Relaxed structures: Ba5Sb4

In Ba5Sb4, one Sb atom in 16 (7-fold site) was replaced by S, Pb or Bi. All runs used one cell of 36 atoms, in which the atoms and the lattice relaxed.

Ba5Sb4 (P21/c), relaxed in r2SCAN:
{"group": "P2_1/c", "cell": {"a": 10.056, "b": 9.161, "c": 9.116, "beta": 116.92}, "sites": [["Ba", "2a", 0, 0, 0], ["Ba", "4e", 0.2926, 0.6644, 0.3148], ["Ba", "4e", 0.2929, 0.1646, 0.4776], ["Sb", "4e", 0.0001, 0.1122, 0.6125], ["Sb", "4e", 0.396, 0.5002, 0.6978]]}

Ba5Sb4 (P21/c), relaxed in HSE06:
{"group": "P2_1/c", "cell": {"a": 10.048, "b": 9.135, "c": 9.091, "beta": 116.87}, "sites": [["Ba", "2a", 0, 0, 0], ["Ba", "4e", 0.2928, 0.664, 0.3144], ["Ba", "4e", 0.2931, 0.1642, 0.4782], ["Sb", "4e", 0.0001, 0.1118, 0.6122], ["Sb", "4e", 0.3951, 0.5002, 0.6974]]}

S substituting for Sb (7-fold site) in Ba5Sb4 (P21/c), 1 in 16, spin-polarized, relaxed in r2SCAN:
36
Lattice="8.8767 -4.5416 0.0653 0.0057 8.9633 9.0006 0.0019 -9.2109 9.2471" pbc="T T T"
Ba 2.602 1.507 2.942
Ba 6.332 -3.114 3.134
Sb 0.061 -1.075 3.51
Sb 5.307 -0.098 4.447
Sb 3.557 -4.604 4.632
Sb 0.068 0.975 5.567
Ba 6.358 -6.082 6.102
Ba 2.612 -1.609 6.084
Ba 2.541 2.937 7.612
Ba 2.66 -6.363 7.661
Ba 6.345 -1.649 7.653
Ba 6.212 -10.687 7.8
Sb 8.875 1.056 7.982
Sb 0.01 -3.668 8.157
Sb 3.563 -0.121 9.115
Sb 5.35 4.491 9.069
S 3.352 -9.21 9.248
Sb 5.354 -4.744 9.187
Ba 0.024 -0.103 9.177
Sb 0.019 -5.737 10.195
Sb 8.873 -1.248 10.306
Ba 2.593 6.049 10.549
Ba 6.317 1.408 10.626
Ba 6.273 -7.722 10.701
Ba 2.603 -3.14 10.674
Ba 6.309 -3.148 12.245
Ba 2.559 1.377 12.156
Sb 8.879 -5.759 12.743
Ba 0.02 4.326 13.622
Sb 3.523 -4.73 13.743
Ba 0.007 -4.699 13.76
Sb 5.3 -0.137 13.805
Sb 8.871 -3.711 14.795
Ba 6.282 -6.31 15.277
Ba 2.547 -1.759 15.282
Ba 0.013 -0.266 18.195

S substituting for Sb (7-fold site) in Ba5Sb4 (P21/c), 1 in 16, spin-polarized, relaxed in PBEsol:
36
Lattice="8.717 -4.4692 0.059 -0.0057 8.8084 8.8418 0.0081 -9.0411 9.0734" pbc="T T T"
Ba 2.596 -2.813 1.547
Ba 2.537 1.506 2.861
Ba 6.261 -3.051 3.061
Sb 0.067 -1.066 3.443
Sb 5.177 -0.104 4.371
Ba 0.022 -4.521 4.544
Sb 3.524 -4.531 4.539
Sb 0.078 0.97 5.479
Ba 6.271 -6.003 6.014
Ba 2.527 -1.609 5.997
Ba 2.512 2.854 7.442
Ba 2.59 -6.236 7.519
Ba 6.191 -1.655 7.47
Ba 6.131 -10.509 7.633
Sb 0.011 -3.549 7.948
Sb 8.712 0.96 7.908
Sb 5.246 4.397 8.898
Sb 5.233 -4.652 9.031
Ba 0.012 -0.117 8.974
Sb 3.503 -0.115 8.96
S 3.319 -9.042 9.064
Sb 8.714 -1.148 10.036
Sb 0.012 -5.669 10.058
Ba 6.148 -7.616 10.478
Ba 2.517 -3.074 10.488
Ba 6.174 1.419 10.47
Ba 2.496 1.364 11.929
Ba 6.184 -3.081 12.001
Sb 8.712 -5.669 12.498
Ba 8.721 -9.104 13.545
Sb 3.483 -4.622 13.505
Sb 5.172 -0.139 13.534
Sb 8.696 -3.633 14.531
Ba 6.172 -6.213 14.997
Ba 2.502 -1.711 15.032
Ba 0.021 -0.233 17.902

Pb substituting for Sb (7-fold site) in Ba5Sb4 (P21/c), 1 in 16, spin-polarized, relaxed in r2SCAN:
36
Lattice="8.9887 -4.5685 -0.02 -0.0028 9.1717 9.1843 -0.0018 -9.1001 9.1131" pbc="T T T"
Ba 6.348 -3.014 3.046
Ba 2.626 1.601 3.089
Sb -0.001 -1.008 3.548
Sb 5.423 0.009 4.546
Sb 3.543 -4.551 4.553
Ba 0 -4.547 4.56
Ba 8.983 0.012 4.567
Sb 8.973 -3.52 5.583
Ba 6.353 -6.092 6.067
Ba 2.623 -1.519 6.063
Ba 6.439 -10.681 7.559
Ba 2.616 -6.064 7.639
Ba 6.344 -1.513 7.63
Ba 2.611 3.066 7.664
Sb 0.026 -3.496 8.102
Sb 8.96 1.058 8.123
Pb 3.646 -9.104 9.114
Sb 5.424 -4.532 9.13
Ba 0 0.038 9.145
Sb 3.559 0.045 9.143
Sb 5.403 4.61 9.166
Ba 8.949 4.601 9.168
Sb 0.019 -5.556 10.151
Sb 8.971 -0.996 10.175
Ba 2.633 -2.98 10.638
Ba 6.442 -7.512 10.655
Ba 6.34 1.58 10.662
Ba 2.593 6.133 10.661
Ba 6.357 -2.974 12.204
Ba 2.616 1.588 12.234
Sb 8.967 -5.552 12.67
Sb 3.555 -4.514 13.71
Sb 5.416 0.055 13.736
Sb 8.979 -3.488 14.742
Ba 6.345 -6.066 15.209
Ba 2.622 -1.529 15.208

Pb substituting for Sb (7-fold site) in Ba5Sb4 (P21/c), 1 in 16, spin-polarized, relaxed in PBEsol:
36
Lattice="8.8075 -4.4821 -0.0236 -0.0002 9.0112 9.0402 -0.0052 -8.927 8.9563" pbc="T T T"
Ba 6.231 -2.928 2.965
Ba 2.566 1.571 3.022
Sb 8.799 -5.476 3.455
Sb 3.495 -4.464 4.473
Sb 5.293 0.018 4.491
Sb 8.786 -3.437 5.506
Ba 6.232 -5.996 5.989
Ba 2.548 -1.498 5.987
Ba 6.333 -10.473 7.398
Ba 2.545 -5.97 7.468
Ba 6.233 -1.494 7.489
Ba 2.542 3.006 7.519
Sb 0.025 -3.414 7.953
Sb 8.786 1.065 7.981
Pb 3.616 -8.938 8.961
Sb 5.278 -4.457 8.979
Ba 8.802 -4.447 8.977
Sb 3.515 0.054 8.994
Ba 8.789 4.53 9.015
Sb 5.269 4.558 9.013
Sb 0.022 -5.467 9.989
Sb 8.786 -0.985 10.016
Ba 6.336 -7.369 10.498
Ba 2.559 -2.908 10.483
Ba 6.228 1.585 10.503
Ba 2.517 6.044 10.529
Ba 6.243 -2.9 11.98
Ba 2.538 1.58 12.009
Sb 8.777 -5.457 12.438
Ba -0.005 -4.422 13.475
Sb 3.505 -4.42 13.481
Sb 5.285 0.067 13.49
Ba 8.802 0.064 13.494
Sb 8.79 -3.391 14.512
Ba 6.235 -5.945 14.974
Ba 2.561 -1.485 14.973

Pb substituting for Sb (7-fold site) in Ba5Sb4 (P21/c), 1 in 16, spin-polarized, relaxed in HSE06:
36
Lattice="8.9899 -4.5581 -0.0204 -0.0038 9.15 9.1595 -0.0014 -9.0778 9.0877" pbc="T T T"
Ba 6.345 -3.01 3.04
Ba 2.628 1.595 3.088
Sb 8.986 -5.56 3.522
Ba 0 -4.534 4.544
Sb 3.535 -4.54 4.541
Sb 5.432 0.009 4.536
Ba 8.983 0.009 4.557
Sb 8.972 -3.516 5.563
Ba 6.349 -6.076 6.048
Ba 2.625 -1.509 6.041
Ba 6.436 -10.654 7.539
Ba 2.616 -6.036 7.625
Ba 6.34 -1.504 7.614
Ba 2.615 3.063 7.647
Sb 0.024 -3.489 8.083
Sb 8.961 1.05 8.104
Pb 3.644 -9.082 9.089
Sb 5.432 -4.52 9.105
Ba 0 0.042 9.117
Sb 3.548 0.045 9.117
Sb 5.41 4.597 9.141
Ba 8.95 4.588 9.146
Sb 0.017 -5.536 10.12
Sb 8.971 -0.991 10.143
Ba 6.438 -7.495 10.625
Ba 2.636 -2.977 10.605
Ba 6.337 1.57 10.627
Ba 2.593 6.107 10.626
Ba 6.356 -2.971 12.172
Ba 2.622 1.581 12.205
Sb 8.973 -5.531 12.642
Sb 3.549 -4.503 13.672
Sb 5.428 0.053 13.694
Sb 8.983 -3.487 14.693
Ba 6.343 -6.047 15.164
Ba 2.627 -1.523 15.16

Bi substituting for Sb (7-fold site) in Ba5Sb4 (P21/c), 1 in 16, relaxed in r2SCAN:
36
Lattice="8.9761 -4.5637 -0.0041 -0.0013 9.1331 9.1781 0.0015 -9.1164 9.1614" pbc="T T T"
Ba 6.34 -3.012 3.07
Ba 2.625 1.548 3.098
Sb 8.97 -5.585 3.554
Sb 3.55 -4.557 4.581
Sb 5.425 0.008 4.593
Ba 8.974 0 4.589
Sb 8.966 -3.533 5.61
Ba 6.339 -6.108 6.094
Ba 2.625 -1.531 6.089
Ba 6.377 -10.677 7.634
Ba 2.619 -6.064 7.656
Ba 6.344 -1.531 7.661
Ba 2.627 3.031 7.665
Sb 8.975 -8.088 8.134
Sb 8.974 1.03 8.143
Bi 3.582 -9.117 9.161
Sb 5.422 -4.551 9.167
Ba 0 0.012 9.164
Sb 3.55 0.01 9.168
Sb 5.419 4.563 9.176
Ba 8.962 4.566 9.18
Sb 0.003 -5.577 10.194
Sb 8.973 -1.024 10.196
Ba 6.377 -7.558 10.69
Ba 2.63 -3.013 10.676
Ba 6.347 1.541 10.676
Ba 2.617 6.081 10.685
Ba 6.351 -3.015 12.24
Ba 2.629 1.55 12.247
Sb 0 -1.013 12.724
Sb 5.425 0.005 13.745
Sb 3.556 -4.55 13.752
Ba 8.972 0.014 13.751
Sb 0 1.038 14.782
Ba 2.626 -1.531 15.241
Ba 6.35 -6.09 15.261

Bi substituting for Sb (7-fold site) in Ba5Sb4 (P21/c), 1 in 16, relaxed in PBEsol:
36
Lattice="8.8016 -4.4905 -0.0045 -0.0024 8.9854 9.024 0.0022 -8.9676 9.0062" pbc="T T T"
Ba 6.228 -2.955 3.004
Ba 2.561 1.534 3.034
Sb 8.795 -5.507 3.482
Sb 3.497 -4.482 4.504
Sb 5.302 0.007 4.513
Ba 8.799 -0.001 4.511
Sb 8.789 -3.465 5.526
Ba 6.226 -6.02 6.005
Ba 2.562 -1.514 5.998
Ba 6.27 -10.516 7.488
Ba 2.555 -5.971 7.514
Ba 6.233 -1.516 7.518
Ba 2.561 2.974 7.524
Sb 8.8 -7.944 7.985
Sb 8.799 1.026 7.994
Bi 3.536 -8.967 9.005
Sb 5.299 -4.478 9.012
Ba 0 0.012 9.009
Sb 3.499 0.011 9.012
Sb 5.294 4.489 9.021
Ba 8.786 4.492 9.025
Sb 0.004 -5.498 10.033
Sb 8.797 -1.02 10.034
Ba 6.27 -7.423 10.524
Ba 2.567 -2.954 10.509
Ba 6.235 1.525 10.508
Ba 2.552 5.992 10.52
Ba 6.239 -2.957 12.021
Ba 2.566 1.535 12.027
Sb 0 -1.007 12.498
Sb 3.505 -4.475 13.521
Sb 5.301 0.004 13.513
Ba 8.796 0.014 13.519
Sb 0.001 1.034 14.544
Ba 6.238 -6 15.017
Ba 2.562 -1.515 14.996

Bi substituting for Sb (7-fold site) in Ba5Sb4 (P21/c), 1 in 16, relaxed in HSE06:
36
Lattice="8.9734 -4.5521 -0.0038 -0.0016 9.1087 9.1513 0.0022 -9.0925 9.1352" pbc="T T T"
Ba 6.337 -3.009 3.065
Ba 2.626 1.54 3.093
Sb 8.967 -5.567 3.548
Sb 3.541 -4.545 4.569
Sb 5.431 0.007 4.579
Ba 8.971 -0.001 4.576
Sb 8.964 -3.528 5.591
Ba 6.335 -6.089 6.074
Ba 2.626 -1.522 6.068
Ba 6.374 -10.645 7.615
Ba 2.619 -6.042 7.638
Ba 6.34 -1.524 7.643
Ba 2.628 3.027 7.646
Sb 8.973 -8.07 8.114
Sb 8.971 1.024 8.123
Bi 3.574 -9.092 9.134
Sb 5.429 -4.54 9.141
Ba 0 0.012 9.137
Sb 3.541 0.009 9.141
Sb 5.426 4.55 9.149
Ba 8.959 4.553 9.154
Sb 0.004 -5.559 10.162
Sb 8.971 -1.018 10.163
Ba 2.632 -3.009 10.642
Ba 6.343 1.532 10.641
Ba 6.374 -7.543 10.656
Ba 2.618 6.06 10.651
Ba 6.347 -3.012 12.209
Ba 2.63 1.541 12.216
Sb 0 -1.007 12.691
Sb 3.547 -4.538 13.713
Sb 5.431 0.004 13.705
Ba 8.969 0.013 13.711
Sb 0 1.031 14.736
Ba 6.346 -6.071 15.214
Ba 2.628 -1.523 15.193
